Relaxed structures: CdSnP2

In CdSnP2, every Sn atom was replaced by Si, Ge or Pb. Each began in the structure of CdSnP2, and the atoms and the lattice relaxed within its symmetry.

CdSnP2 (P-4m2), relaxed in rSCAN (VASP):
{"group": "P-4m2", "cell": {"a": 4.114, "c": 6.01}, "sites": [["Cd", "1d", 0, 0, 0.5], ["P", "2g", 0, 0.5, 0.7524], ["Sn", "1b", 0.5, 0.5, 0]]}

CdSnP2 (P-4m2), relaxed in BLYP (SIESTA):
{"group": "P-4m2", "cell": {"a": 4.278, "c": 6.147}, "sites": [["Cd", "1d", 0, 0, 0.5], ["P", "2g", 0, 0.5, 0.7485], ["Sn", "1b", 0.5, 0.5, 0]]}

CdSiP2 (P-4m2), relaxed in r2SCAN (VASP):
{"group": "P-4m2", "cell": {"a": 3.779, "c": 5.948}, "sites": [["Cd", "1d", 0, 0, 0.5], ["P", "2g", 0, 0.5, 0.7837], ["Si", "1b", 0.5, 0.5, 0]]}

CdSiP2 (P-4m2), relaxed in PBEsol (VASP):
{"group": "P-4m2", "cell": {"a": 3.777, "c": 5.886}, "sites": [["Cd", "1d", 0, 0, 0.5], ["P", "2g", 0, 0.5, 0.781], ["Si", "1b", 0.5, 0.5, 0]]}

CdSiP2 (P-4m2), relaxed in BLYP (SIESTA):
{"group": "P-4m2", "cell": {"a": 3.914, "c": 6.06}, "sites": [["Cd", "1d", 0, 0, 0.5], ["P", "2g", 0, 0.5, 0.7807], ["Si", "1b", 0.5, 0.5, 0]]}

CdGeP2 (P-4m2), relaxed in r2SCAN (VASP):
{"group": "P-4m2", "cell": {"a": 3.888, "c": 5.955}, "sites": [["Cd", "1d", 0, 0, 0.5], ["Ge", "1b", 0.5, 0.5, 0], ["P", "2g", 0, 0.5, 0.7727]]}

CdGeP2 (P-4m2), relaxed in PBEsol (VASP):
{"group": "P-4m2", "cell": {"a": 3.887, "c": 5.888}, "sites": [["Cd", "1d", 0, 0, 0.5], ["Ge", "1b", 0.5, 0.5, 0], ["P", "2g", 0, 0.5, 0.7698]]}

CdGeP2 (P-4m2), relaxed in BLYP (SIESTA):
{"group": "P-4m2", "cell": {"a": 4.067, "c": 6.064}, "sites": [["Cd", "1d", 0, 0, 0.5], ["Ge", "1b", 0.5, 0.5, 0], ["P", "2g", 0, 0.5, 0.7674]]}

CdPbP2 (P-4m2), relaxed in PBEsol (VASP):
{"group": "P-4m2", "cell": {"a": 4.226, "c": 5.945}, "sites": [["Cd", "1d", 0, 0, 0.5], ["P", "2g", 0, 0.5, 0.7366], ["Pb", "1b", 0.5, 0.5, 0]]}

CdPbP2 (P-4m2), relaxed in rSCAN (VASP):
{"group": "P-4m2", "cell": {"a": 4.243, "c": 6.006}, "sites": [["Cd", "1d", 0, 0, 0.5], ["P", "2g", 0, 0.5, 0.7392], ["Pb", "1b", 0.5, 0.5, 0]]}

CdPbP2 (P-4m2), relaxed in BLYP (SIESTA):
{"group": "P-4m2", "cell": {"a": 4.415, "c": 6.172}, "sites": [["Cd", "1d", 0, 0, 0.5], ["P", "2g", 0, 0.5, 0.7351], ["Pb", "1b", 0.5, 0.5, 0]]}

CdGeP2 (P-4m2), held on the lattice of CdSnP2, relaxed in r2SCAN (VASP):
{"group": "P-4m2", "cell": {"a": 4.116, "c": 6.013}, "sites": [["Cd", "1d", 0, 0, 0.5], ["Ge", "1b", 0.5, 0.5, 0], ["P", "2g", 0, 0.5, 0.7709]]}

CdGeP2 (P-4m2), held on the lattice of CdSnP2, relaxed in PBEsol (VASP):
{"group": "P-4m2", "cell": {"a": 4.105, "c": 5.948}, "sites": [["Cd", "1d", 0, 0, 0.5], ["Ge", "1b", 0.5, 0.5, 0], ["P", "2g", 0, 0.5, 0.7681]]}

CdGeP2 (P-4m2), held on the lattice of CdSnP2, relaxed in BLYP (SIESTA):
{"group": "P-4m2", "cell": {"a": 4.28, "c": 6.145}, "sites": [["Cd", "1d", 0, 0, 0.5], ["Ge", "1b", 0.5, 0.5, 0], ["P", "2g", 0, 0.5, 0.7655]]}
